Tetragonal La2NiPd from first principles

This crystal was built from La2RuPd (P4/mmm) by replacing Ru by Ni.

How was it computed?
Structure relaxed by r2SCAN in our DFT code. Relaxed separately: PBEsol (our DFT code).

Computing times, on virtual CPUs of a shared AMD EPYC server
Method | k-points | One run
r2SCAN (our DFT code) | 11×11×5 | 28 s on 1 CPU
PBEsol (our DFT code) | 11×11×5 | 29 s on 1 CPU
rSCAN (VASP) | 11×11×5 | not given
mBEEF (VASP) | 11×11×5 | not given
HSE06 (our DFT code) | 9×9×4 | 34 s on 4 CPUs
HSE12s (our DFT code) | 9×9×4 | 34 s on 4 CPUs
One run is the wall time to compute the 4-atom cell from scratch, at fixed geometry with those k-points, plus any analysis of its bands, orbitals and charges, which differs between methods.

A machine-learned potential finds that this structure, once disturbed, distorts and gains at least 73 meV per atom. The properties listed below are for a state with no moment on Ni. The plasma energy is the unscreened one, from the bands' slopes on the Fermi surface, which was sampled on a fine grid of its own, and not on the k-mesh. It is not the plasmon's energy, which is shifted by transitions between bands. Among metals that have been measured, Drude fits to optical data mostly come within 10% of such values for simple and noble metals. They are up to about 40% lower for transition metals and their compounds, and lower still for strongly correlated ones. The mean over directions is a root mean square. The product ρλ of resistivity and mean free path follows from the Fermi surface alone, which was sampled on a fine grid of its own, and not on the k-mesh. It assumes one mean free path λ for all electrons, and gives neither ρ nor λ by itself. The smaller it is, the less resistivity a thin film's or wire's surfaces add. As a guide to real films it is rough: among metals that have been measured, fits to resistivity against thickness match it for some, and are larger for most, at times tenfold. The mean over directions is a harmonic one.

What does the calculation predict?
Formation energy (eV/atom): r2SCAN gives −0.473, PBEsol gives −0.441
Volume per atom (Å³): r2SCAN gives 23.34, PBEsol gives 22.28
Drude plasma energy (mean over directions), in eV: r2SCAN gives 5.04, PBEsol gives 5.19
Resistivity times mean free path, ρλ (mean over directions), in 10⁻¹⁶ Ω m²: r2SCAN gives 10.7, PBEsol gives 9.3

It has no band gap in r2SCAN. It has none in HSE06 or HSE12s either.

What is known of its stability?
At 0 K, PBEsol finds no imaginary vibration at the zone centre, though the machine-learned potential PET-OMat-S finds it unstable, with imaginary vibration in a supercell of 16 atoms (down to 48i cm⁻¹).

Where are the atoms?
data_La2NiPd
_symmetry_space_group_name_H-M 'P4/mmm'
_symmetry_Int_Tables_number 123
_cell_length_a 3.586
_cell_length_b 3.586
_cell_length_c 7.259
_cell_angle_alpha 90
_cell_angle_beta 90
_cell_angle_gamma 90
loop_
_atom_site_label
_atom_site_fract_x
_atom_site_fract_y
_atom_site_fract_z
Ni1 0.5 0.5 0
Pd1 0.5 0.5 0.5
La1 0 0 0.2384